Relaxed structures: PbSnSSe

Films of PbSnSSe with (010) faces were cut to different thicknesses. Each has the bulk's composition, and bare surfaces. Indices refer to the conventional cell of the ordered crystal (Cm). The in-plane lattice was held at the bulk's, and all atoms relaxed.

PbSnSSe (Cm), relaxed in HSE06:
{"group": "Cm", "cell": {"a": 14.75, "b": 4.159, "c": 8.918, "beta": 126.11}, "sites": [["Pb", "2a", 0.1201, 0, 0.0137], ["Pb", "2a", 0.3747, 0.5, 0.5155], ["S", "2a", 0.3465, 0, 0.1962], ["S", "2a", 0.3517, 0, 0.7021], ["Se", "2a", 0.1414, 0.5, 0.2554], ["Se", "2a", 0.1515, 0.5, 0.7547], ["Sn", "2a", 0.1388, 0, 0.5262], ["Sn", "2a", 0.3754, 0.5, 0.0361]]}

The (010) surface of PbSnSSe (Cm), 4.2 Å film, relaxed in HSE06:
16
Lattice="11.9174 -0.0256 0 -0.1604 8.9277 0 0 0 15.1153" pbc="T T F"
Se 10.145 1.189 6.5
Se 10.162 5.511 6.454
S 1.734 3.203 6.695
S 1.608 7.911 6.723
Pb 7.371 1.019 6.942
Pb 4.393 3.38 6.929
Sn 7.454 5.568 6.854
Sn 4.161 7.827 6.926
Sn 10.2 3.35 8.19
Pb 1.332 5.496 8.173
Pb 10.272 7.831 8.186
Sn 1.576 1.117 8.261
S 7.647 3.435 8.392
S 7.613 7.654 8.42
Se 4.106 5.665 8.615
Se 4.283 1.06 8.661

The (010) surface of PbSnSSe (Cm), 4.2 Å film, relaxed in PBEsol:
16
Lattice="11.5312 0.0151 0 -0.1254 8.5665 0 0 0 15.1153" pbc="T T F"
Se 9.922 1.14 6.481
S 1.626 3.118 6.476
Se 9.866 5.341 6.452
S 1.584 7.572 6.526
Pb 4.296 3.248 6.843
Sn 4.138 7.51 6.9
Pb 7.078 1.013 7.038
Sn 7.114 5.383 7.028
Sn 1.411 1.092 8.087
Pb 1.249 5.289 8.077
Sn 9.966 3.235 8.215
Pb 9.998 7.539 8.273
S 7.412 3.296 8.589
Se 4.094 5.416 8.634
S 7.329 7.409 8.639
Se 4.163 1.05 8.663

The (010) surface of PbSnSSe (Cm), 4.2 Å film, relaxed in r2SCAN:
16
Lattice="11.9212 -0.0221 0 -0.1578 8.9596 0 0 0 15.1153" pbc="T T F"
Se 10.234 5.525 6.512
Se 10.182 1.204 6.558
S 1.703 3.203 6.763
Sn 7.5 5.596 6.766
S 1.55 7.952 6.8
Pb 7.382 1.022 6.871
Pb 4.383 3.393 6.877
Sn 4.12 7.855 6.863
Pb 1.342 5.513 8.244
Pb 10.265 7.862 8.239
Sn 1.618 1.127 8.349
Sn 10.16 3.364 8.252
S 7.59 3.461 8.316
S 7.585 7.672 8.352
Se 4.352 1.057 8.603
Se 4.143 5.694 8.557

The (010) surface of PbSnSSe (Cm), 6.3 Å film, relaxed in HSE06:
24
Lattice="11.9174 -0.0256 0 -0.1604 8.9277 0 0 0 17.2305" pbc="T T F"
Se 10.11 1.227 6.591
Se 10.109 5.522 6.625
S 1.736 3.218 6.732
Pb 4.217 3.333 6.657
S 1.629 7.702 6.699
Sn 3.968 7.738 6.675
Pb 7.54 1.024 6.774
Sn 7.616 5.598 6.793
Se 4.362 1.084 8.615
Sn 1.509 1.372 8.615
S 7.543 3.437 8.615
Sn 10.228 3.361 8.615
Pb 1.338 5.557 8.615
Se 4.335 5.586 8.615
S 7.528 7.725 8.615
Pb 10.387 7.979 8.615
Sn 7.616 5.598 10.437
Pb 7.54 1.024 10.457
S 1.736 3.218 10.498
S 1.629 7.702 10.532
Se 10.11 1.227 10.64
Pb 4.217 3.333 10.573
Se 10.109 5.522 10.605
Sn 3.968 7.738 10.555

The (010) surface of PbSnSSe (Cm), 6.3 Å film, relaxed in PBEsol:
24
Lattice="11.5312 0.0151 0 -0.1254 8.5665 0 0 0 17.2305" pbc="T T F"
Se 9.847 1.197 6.588
Pb 4.152 3.243 6.621
Se 9.802 5.329 6.6
Pb 7.246 1.034 6.744
S 1.665 3.103 6.721
S 1.565 7.535 6.742
Sn 3.934 7.474 6.672
Sn 7.294 5.401 6.787
Se 4.308 1.043 8.615
Sn 1.453 1.147 8.615
Sn 9.975 3.198 8.615
S 7.267 3.28 8.615
Pb 1.26 5.234 8.615
Se 4.254 5.394 8.615
S 7.239 7.449 8.615
Pb 10.1 7.603 8.615
Sn 7.294 5.401 10.443
Pb 7.246 1.034 10.487
S 1.665 3.103 10.51
S 1.565 7.535 10.489
Se 9.847 1.197 10.643
Pb 4.152 3.243 10.609
Se 9.802 5.329 10.63
Sn 3.934 7.474 10.559

The (010) surface of PbSnSSe (Cm), 6.3 Å film, relaxed in r2SCAN:
24
Lattice="11.9212 -0.0221 0 -0.1578 8.9596 0 0 0 17.2305" pbc="T T F"
Se 10.116 1.237 6.59
Se 10.147 5.535 6.629
S 1.735 3.232 6.727
Pb 4.23 3.355 6.661
S 1.599 7.739 6.704
Sn 3.946 7.767 6.666
Pb 7.535 1.017 6.784
Sn 7.645 5.624 6.782
Se 4.354 1.084 8.615
Sn 1.508 1.386 8.615
Sn 10.234 3.365 8.615
S 7.547 3.47 8.615
Pb 1.313 5.563 8.615
Se 4.321 5.622 8.615
S 7.55 7.736 8.615
Pb 10.427 8.013 8.615
Pb 7.535 1.017 10.447
Sn 7.645 5.624 10.449
S 1.735 3.232 10.504
S 1.599 7.739 10.527
Se 10.116 1.237 10.64
Pb 4.23 3.355 10.569
Se 10.147 5.535 10.602
Sn 3.946 7.767 10.564

The (010) surface of PbSnSSe (Cm), 8.5 Å film, relaxed in HSE06:
32
Lattice="11.9174 -0.0256 0 -0.1604 8.9277 0 0 0 19.3458" pbc="T T F"
Se 10.111 1.191 6.297
Se 9.976 5.548 6.369
S 1.753 3.223 6.627
S 1.665 7.859 6.736
Pb 7.415 1.049 6.83
Pb 4.361 3.384 6.826
Sn 4.144 7.804 6.936
Sn 7.401 5.583 6.975
Sn 10.269 3.317 8.043
Pb 10.321 7.89 8.127
Sn 1.537 1.127 8.226
Pb 1.345 5.376 8.335
S 7.679 3.341 8.44
S 7.6 7.802 8.515
Se 4.297 1.124 8.632
Se 4.181 5.599 8.649
Se 10.22 1.123 10.696
Se 10.176 5.575 10.713
S 1.721 3.351 10.831
S 1.64 7.818 10.905
Pb 7.384 0.9 11.011
Sn 7.416 5.578 11.119
Pb 4.443 3.439 11.218
Sn 4.23 7.794 11.303
Sn 1.522 1.132 12.371
Sn 10.183 3.327 12.41
Pb 1.376 5.525 12.516
Pb 10.24 7.835 12.519
S 7.704 3.383 12.609
S 7.632 7.674 12.719
Se 4.097 1.097 12.977
Se 4.072 5.667 13.049

The (010) surface of PbSnSSe (Cm), 8.5 Å film, relaxed in PBEsol:
32
Lattice="11.5312 0.0151 0 -0.1254 8.5665 0 0 0 19.3458" pbc="T T F"
Se 9.797 1.157 6.252
Se 9.687 5.329 6.312
S 1.667 3.132 6.586
S 1.617 7.549 6.669
Pb 7.105 1.03 6.914
Pb 4.28 3.26 6.88
Sn 7.105 5.377 7.018
Sn 4.11 7.496 6.981
Sn 10.024 3.2 8.06
Pb 10.077 7.573 8.11
Sn 1.42 1.121 8.255
Pb 1.275 5.245 8.34
S 7.415 3.244 8.585
S 7.336 7.47 8.63
Se 4.194 1.073 8.746
Se 4.138 5.396 8.76
Se 9.966 1.121 10.586
Se 9.897 5.364 10.6
S 1.634 3.179 10.716
S 1.587 7.519 10.761
Pb 7.103 0.97 11.006
Sn 7.123 5.412 11.09
Pb 4.374 3.283 11.236
Sn 4.196 7.476 11.286
Sn 1.402 1.086 12.328
Sn 9.939 3.22 12.365
Pb 1.277 5.306 12.432
Pb 9.983 7.551 12.466
S 7.445 3.273 12.677
S 7.37 7.423 12.76
Se 3.984 1.038 13.034
Se 3.969 5.432 13.093

The (010) surface of PbSnSSe (Cm), 8.5 Å film, relaxed in r2SCAN:
32
Lattice="11.9212 -0.0221 0 -0.1578 8.9596 0 0 0 19.3458" pbc="T T F"
Se 10.147 1.193 6.322
Se 10.04 5.567 6.406
S 1.724 3.239 6.631
Pb 7.43 1.047 6.819
Pb 4.349 3.404 6.798
S 1.618 7.891 6.751
Sn 4.107 7.832 6.902
Sn 7.445 5.607 6.957
Sn 10.279 3.318 8.072
Sn 1.53 1.147 8.237
Pb 10.354 7.926 8.166
S 7.671 3.353 8.43
Pb 1.322 5.399 8.351
S 7.608 7.825 8.509
Se 4.304 1.129 8.598
Se 4.178 5.626 8.62
Se 10.218 1.135 10.726
Se 10.186 5.597 10.748
S 1.726 3.356 10.836
S 1.632 7.844 10.916
Pb 7.362 0.908 10.995
Sn 7.412 5.616 11.109
Pb 4.473 3.457 11.18
Sn 4.239 7.809 11.274
Sn 1.563 1.138 12.389
Sn 10.147 3.341 12.444
Pb 1.391 5.538 12.526
Pb 10.231 7.873 12.548
S 7.657 3.4 12.594
S 7.606 7.707 12.715
Se 4.158 1.098 12.94
Se 4.107 5.683 13.023

The (010) surface of PbSnSSe (Cm), 10.6 Å film, relaxed in HSE06:
40
Lattice="11.9174 -0.0256 0 -0.1604 8.9277 0 0 0 21.461" pbc="T T F"
Se 10.149 1.197 6.555
Se 10.06 5.504 6.595
Pb 4.221 3.292 6.694
Sn 4.022 7.881 6.748
S 1.691 3.148 6.756
S 1.604 7.958 6.757
Pb 7.504 1.073 6.855
Sn 7.514 5.543 6.894
Sn 1.5 1.102 8.369
Sn 10.291 3.295 8.371
Se 4.271 5.606 8.453
Pb 10.322 7.85 8.535
Se 4.344 1.066 8.645
S 7.62 3.313 8.557
S 7.525 7.682 8.576
Pb 1.352 5.398 8.669
Se 10.147 1.125 10.731
Pb 7.498 1.26 10.731
S 1.807 3.502 10.731
Pb 4.373 3.514 10.731
Se 10.065 5.661 10.731
Sn 7.498 5.896 10.731
S 1.678 7.542 10.731
Sn 4.093 7.726 10.731
Se 4.344 1.066 12.816
Pb 1.352 5.398 12.792
S 7.62 3.313 12.904
S 7.525 7.682 12.885
Pb 10.322 7.85 12.926
Se 4.271 5.606 13.008
Sn 1.5 1.102 13.093
Sn 10.291 3.295 13.09
Pb 7.504 1.073 14.606
Sn 7.514 5.543 14.567
S 1.691 3.148 14.705
Sn 4.022 7.881 14.713
S 1.604 7.958 14.705
Pb 4.221 3.292 14.767
Se 10.149 1.197 14.906
Se 10.06 5.504 14.866

The (010) surface of PbSnSSe (Cm), 10.6 Å film, relaxed in PBEsol:
40
Lattice="11.5312 0.0151 0 -0.1254 8.5665 0 0 0 21.461" pbc="T T F"
Se 9.837 1.17 6.543
Se 9.786 5.33 6.578
Pb 4.117 3.212 6.672
Sn 3.926 7.529 6.741
S 1.575 3.095 6.796
S 1.494 7.574 6.842
Pb 7.178 1.049 6.867
Sn 7.214 5.363 6.905
Sn 10.028 3.202 8.431
Se 4.223 5.406 8.532
Pb 10.066 7.574 8.498
Se 4.271 1.047 8.628
Sn 1.417 1.123 8.572
S 7.338 3.274 8.634
S 7.255 7.433 8.63
Pb 1.274 5.252 8.651
Pb 7.24 1.03 10.731
Se 9.913 1.163 10.731
S 1.751 3.187 10.731
Pb 4.333 3.29 10.731
Sn 7.278 5.416 10.731
Se 9.865 5.363 10.731
S 1.644 7.458 10.731
Sn 4.094 7.458 10.731
Se 4.271 1.047 12.833
S 7.338 3.274 12.827
Pb 1.274 5.252 12.81
S 7.255 7.433 12.831
Sn 1.417 1.123 12.889
Se 4.223 5.406 12.929
Sn 10.028 3.202 13.03
Pb 10.066 7.574 12.963
Pb 7.178 1.049 14.594
Sn 7.214 5.363 14.556
S 1.494 7.574 14.619
S 1.575 3.095 14.665
Sn 3.926 7.529 14.72
Pb 4.117 3.212 14.789
Se 9.837 1.17 14.918
Se 9.786 5.33 14.883

The (010) surface of PbSnSSe (Cm), 10.6 Å film, relaxed in r2SCAN:
40
Lattice="11.9212 -0.0221 0 -0.1578 8.9596 0 0 0 21.461" pbc="T T F"
Se 10.165 1.201 6.556
Se 10.092 5.524 6.604
Pb 4.234 3.306 6.7
Sn 4.002 7.909 6.741
Pb 7.509 1.073 6.849
S 1.692 3.157 6.752
S 1.576 7.992 6.766
Sn 7.538 5.569 6.885
Sn 1.497 1.117 8.376
Sn 10.297 3.295 8.379
S 7.617 3.324 8.548
Se 4.261 5.634 8.451
Pb 10.358 7.879 8.535
Se 4.343 1.063 8.646
S 7.541 7.711 8.578
Pb 1.332 5.411 8.664
Se 10.146 1.139 10.731
Pb 7.486 1.273 10.731
S 1.809 3.514 10.731
Pb 4.388 3.539 10.731
Se 10.08 5.688 10.731
Sn 7.507 5.947 10.731
S 1.661 7.567 10.731
Sn 4.083 7.755 10.731
Se 4.343 1.063 12.815
Pb 1.332 5.411 12.797
S 7.617 3.324 12.913
S 7.541 7.711 12.883
Pb 10.358 7.879 12.926
Se 4.261 5.634 13.01
Sn 1.497 1.117 13.085
Sn 10.297 3.295 13.082
Pb 7.509 1.073 14.612
Sn 7.538 5.569 14.576
S 1.692 3.157 14.709
Sn 4.002 7.909 14.72
S 1.576 7.992 14.695
Pb 4.234 3.306 14.761
Se 10.165 1.201 14.905
Se 10.092 5.524 14.857
